Relaxed structures: SnGeC2

In SnGeC2, one Ge atom in 8 (site 2 of 2) was replaced by Al or Ga. All runs used one cell of 32 atoms, in which the atoms and the lattice relaxed.

SnGeC2 (P3m1), relaxed in PBE (GPAW):
{"group": "P3m1", "cell": {"a": 3.429, "c": 11.252}, "sites": [["C", "1a", 0, 0, 0.4996], ["C", "1a", 0, 0, 0.9976], ["C", "1b", "1/3", "2/3", 0.2659], ["C", "1c", "2/3", "1/3", 0.7334], ["Ge", "1a", 0, 0, 0.3217], ["Ge", "1c", "2/3", "1/3", 0.5566], ["Sn", "1a", 0, 0, 0.8041], ["Sn", "1b", "1/3", "2/3", 0.0691]]}

Al substituting for Ge (site 2 of 2) in SnGeC2 (P3m1), 1 in 8, relaxed in PBE (GPAW):
{"group": "P3m1", "cell": {"a": 6.852, "c": 11.259}, "sites": [["Al", "1a", 0, 0, 0.3209], ["C", "1a", 0, 0, 0.5007], ["C", "1a", 0, 0, 0.9978], ["C", "1b", "1/3", "2/3", 0.2662], ["C", "1c", "2/3", "1/3", 0.7328], ["C", "3d", 0, 0.5, 0.4992], ["C", "3d", 0.1669, 0.3338, 0.733], ["C", "3d", 0.3346, 0.1673, 0.2664], ["C", "3d", 0.5001, 0.0003, 0.9973], ["Ge", "1c", "2/3", "1/3", 0.5551], ["Ge", "3d", 0.1652, 0.3303, 0.5549], ["Ge", "3d", 0.5022, 0.0043, 0.32], ["Sn", "1a", 0, 0, 0.8046], ["Sn", "1b", "1/3", "2/3", 0.0705], ["Sn", "3d", 0.0002, 0.5001, 0.8046], ["Sn", "3d", 0.334, 0.167, 0.0724]]}

Ga substituting for Ge (site 2 of 2) in SnGeC2 (P3m1), 1 in 8, relaxed in PBE (GPAW):
{"group": "P3m1", "cell": {"a": 6.86, "c": 11.273}, "sites": [["C", "1a", 0, 0, 0.504], ["C", "1a", 0, 0, 0.998], ["C", "1b", "1/3", "2/3", 0.266], ["C", "1c", "2/3", "1/3", 0.7329], ["C", "3d", 0.167, 0.334, 0.7334], ["C", "3d", 0.3398, 0.1699, 0.2651], ["C", "3d", 0.5, 0, 0.4993], ["C", "3d", 0.5001, 0.0001, 0.997], ["Ga", "1a", 0, 0, 0.3208], ["Ge", "1c", "2/3", "1/3", 0.5553], ["Ge", "3d", 0.1654, 0.3309, 0.5556], ["Ge", "3d", 0.502, 0.004, 0.3201], ["Sn", "1a", 0, 0, 0.8047], ["Sn", "1b", "1/3", "2/3", 0.0701], ["Sn", "3d", 0.0002, 0.5001, 0.8046], ["Sn", "3d", 0.3344, 0.1672, 0.0716]]}
